Relaxed structures: GaSe

The amount of Cd in GaSe was varied, by putting it in place of one Ga atom (site 2 of 4) in cells of 48 and 16 atoms. In each cell the atoms and the lattice relaxed.

GaSe (P63mc), relaxed in PBEsol+D3(BJ) (SIESTA):
{"group": "P6_3mc", "cell": {"a": 3.742, "c": 31.082}, "sites": [["Ga", "2a", 0, 0, 0.0003], ["Ga", "2a", 0, 0, 0.0782], ["Ga", "2b", "1/3", "2/3", 0.2496], ["Ga", "2b", "1/3", "2/3", 0.3276], ["Se", "2a", 0, 0, 0.2113], ["Se", "2a", 0, 0, 0.366], ["Se", "2b", "1/3", "2/3", 0.4618], ["Se", "2b", "1/3", "2/3", 0.6167]]}

Cd substituting for Ga (site 2 of 4) in GaSe (P63mc), 4.17% Cd, spin-polarized, relaxed in r2SCAN+D3(BJ) (our DFT code):
{"group": "P31m", "cell": {"a": 6.547, "c": 31.776}, "sites": [["Cd", "1a", 0, 0, 0.0794], ["Ga", "1a", 0, 0, 0.5006], ["Ga", "1a", 0, 0, 0.5771], ["Ga", "1a", 0, 0, 0.9989], ["Ga", "2b", "1/3", "2/3", 0.002], ["Ga", "2b", "1/3", "2/3", 0.079], ["Ga", "2b", "1/3", "2/3", 0.5006], ["Ga", "2b", "1/3", "2/3", 0.5771], ["Ga", "3c", 0, 0.3331, 0.2486], ["Ga", "3c", 0, 0.3333, 0.3251], ["Ga", "3c", 0, 0.6665, 0.8282], ["Ga", "3c", 0, 0.6665, 0.7517], ["Se", "1a", 0, 0, 0.2129], ["Se", "1a", 0, 0, 0.3612], ["Se", "1a", 0, 0, 0.7158], ["Se", "1a", 0, 0, 0.8639], ["Se", "2b", "1/3", "2/3", 0.213], ["Se", "2b", "1/3", "2/3", 0.3612], ["Se", "2b", "1/3", "2/3", 0.7157], ["Se", "2b", "1/3", "2/3", 0.8641], ["Se", "3c", 0, 0.3333, 0.4647], ["Se", "3c", 0, 0.3333, 0.6131], ["Se", "3c", 0, 0.6421, 0.115], ["Se", "3c", 0, 0.6613, 0.9648]]}

Cd substituting for Ga (site 2 of 4) in GaSe (P63mc), 4.17% Cd, spin-polarized, relaxed in rVV10 (our DFT code):
{"group": "P31m", "cell": {"a": 6.704, "c": 31.76}, "sites": [["Cd", "1a", 0, 0, 0.081], ["Ga", "1a", 0, 0, 0.5], ["Ga", "1a", 0, 0, 0.5781], ["Ga", "1a", 0, 0, 0.9989], ["Ga", "2b", "1/3", "2/3", 0.0008], ["Ga", "2b", "1/3", "2/3", 0.0795], ["Ga", "2b", "1/3", "2/3", 0.5], ["Ga", "2b", "1/3", "2/3", 0.5781], ["Ga", "3c", 0, 0.333, 0.2482], ["Ga", "3c", 0, 0.3333, 0.3263], ["Ga", "3c", 0, 0.6664, 0.8284], ["Ga", "3c", 0, 0.6664, 0.7503], ["Se", "1a", 0, 0, 0.2116], ["Se", "1a", 0, 0, 0.3632], ["Se", "1a", 0, 0, 0.7136], ["Se", "1a", 0, 0, 0.8649], ["Se", "2b", "1/3", "2/3", 0.2119], ["Se", "2b", "1/3", "2/3", 0.3632], ["Se", "2b", "1/3", "2/3", 0.7135], ["Se", "2b", "1/3", "2/3", 0.8651], ["Se", "3c", 0, 0.3333, 0.4633], ["Se", "3c", 0, 0.3333, 0.6149], ["Se", "3c", 0, 0.6414, 0.1165], ["Se", "3c", 0, 0.6616, 0.9631]]}

Cd substituting for Ga (site 2 of 4) in GaSe (P63mc), 12.5% Cd, spin-polarized, relaxed in r2SCAN+D3(BJ) (our DFT code):
16
Lattice="3.7773 0 0 -1.8887 3.2712 0 0 0 32.005" pbc="T T T"
Cd 0 0 2.499
Se 1.889 1.09 3.938
Se 0 0 6.887
Ga 0 2.181 8.017
Ga 0 2.181 10.451
Se 0 0 11.596
Se 0 2.181 14.886
Ga 0 0 16.029
Ga 0 0 18.46
Se 0 2.181 19.603
Se 0 0 22.87
Ga 1.889 1.09 24.014
Ga 1.889 1.09 26.446
Se 0 0 27.586
Se 1.889 1.09 30.771
Ga 0 0 31.927

Cd substituting for Ga (site 2 of 4) in GaSe (P63mc), 12.5% Cd, spin-polarized, relaxed in rVV10 (our DFT code):
16
Lattice="3.8701 0 0 -1.9351 3.3516 0 0 0 31.9689" pbc="T T T"
Cd 0 0 2.526
Se 1.935 1.117 3.976
Se 0 0 6.843
Ga 0 2.234 7.998
Ga 0 2.234 10.483
Se 0 0 11.654
Se 0 2.234 14.825
Ga 0 0 15.991
Ga 0 0 18.471
Se 0 2.234 19.638
Se 0 0 22.771
Ga 1.935 1.117 23.939
Ga 1.935 1.117 26.422
Se 0 0 27.587
Se 1.935 1.117 30.678
Ga 0 0 31.868

Cd substituting for Ga (site 2 of 4) in GaSe (P63mc), 12.5% Cd, spin-polarized, relaxed in PBEsol+D3(BJ) (SIESTA):
16
Lattice="3.7502 0 0 -1.8751 3.2478 0 0 0 31.0087" pbc="T T T"
Cd 0 0 2.459
Se 1.875 1.083 3.952
Se 0 0 6.549
Ga 0 2.165 7.733
Ga 0 2.165 10.159
Se 0 0 11.351
Se 0 2.165 14.304
Ga 0 0 15.493
Ga 0 0 17.917
Se 0 2.165 19.106
Se 0 0 22.029
Ga 1.875 1.083 23.219
Ga 1.875 1.083 25.645
Se 0 0 26.833
Se 1.875 1.083 29.715
Ga 0 0 30.923
